Cubic MnRuAuAl from first principles

MnRuAuAl was built from MnRuNiAl (F-43m) by replacing Ni by Au.

How was it computed?
Structure relaxed by PBEsol in our DFT code. Also run on that structure: r2SCAN+SOC (VASP). Relaxed separately: the hybrid HSE06 (our DFT code) and the machine-learned potential PET-OMat-S.

Computing times, on virtual CPUs of a shared AMD EPYC server
Method | k-points | One run
PBEsol (our DFT code) | 10×10×10 | 25 s on 1 CPU
r2SCAN (our DFT code) | 10×10×10 | 23 s on 1 CPU
mBEEF (VASP) | 10×10×10 | not given
r2SCAN+SOC (VASP) | 10×10×10 | not given
HSE06 (our DFT code) | 8×8×8 | 33 s on 6 CPUs
PET-OMat-S | n/a | under 1 s on 1 CPU
PBEsol+DMFT (w2dynamics) | 18×18×18 | not given
One run is the wall time to compute the 4-atom cell from scratch, at fixed geometry with those k-points, plus any analysis of its bands, orbitals and charges, which differs between methods. DMFT's k-points and times are for primitive cells, which can have fewer atoms, and one run covers its bands and all the iterations of its loop.

A machine-learned potential finds that this structure, once disturbed, distorts and gains at least 18 meV per atom. The formation energy's elemental references include antiferromagnetic fcc Mn. The Fermi velocity is from interpolated bands, which at times puts it 10 to 20% too low. HSE06 tends to make a metal's bands too wide and its moments too large, so a GGA is often nearer to measurement. The density of states is a broadened average over interpolated bands, and can be 20% or more from the value at the Fermi level itself. Bulk MnRuAuAl was computed with parallel spins. At its relaxed geometry under PBEsol, one antiparallel start ends within 15 meV per magnetic atom, so the true order is left open.

Where are the atoms?
The crystal is cubic (F-43m). Its primitive cell in fractional coordinates:
a, b, c = 4.317, 4.317, 4.317 Å; α, β, γ = 60°, 60°, 60°
Al 0.5 0.5 0.5
Mn 0 0 0
Au 0.75 0.75 0.75
Ru 0.25 0.25 0.25

What does the calculation predict?
Formation energy (eV/atom): PBEsol gives −0.183, HSE06 gives −0.433, PET-OMat-S gives −0.226
Spin moment per atom (μB): PBEsol gives 1.04, HSE06 gives 1.26, r2SCAN+SOC gives 1.22
Volume per atom (Å³): PBEsol gives 14.22, HSE06 gives 14.75, PET-OMat-S gives 14.77
Density of states at E_F (states/eV per atom): PBEsol gives 0.55, HSE06 gives 0.23, r2SCAN+SOC gives 0.40
Highest phonon at Γ (cm⁻¹): PBEsol gives 278, HSE06 gives 265, PET-OMat-S gives 256
Mean Fermi velocity (10⁵ m/s): PBEsol gives 4.2

It has no band gap in PBEsol, and the states at the Fermi level are mainly Ru d and Mn d. It has none in HSE06 either. Dynamical mean-field theory (PBEsol+DMFT in w2dynamics; U = 6 eV and J = 0.76 eV on Mn d; U = 4.7 eV and J = 0.62 eV on Ru d) describes the paramagnet at 600 K. Such results depend on U and J. The paramagnet is a bad metal, in which d electrons of Mn scatter too strongly to form quasiparticles, so it has no mass enhancement. It has unscreened d moments of up to 3.7 μB.

What is known of its stability?
At 0 K, PBEsol finds it unstable against strain.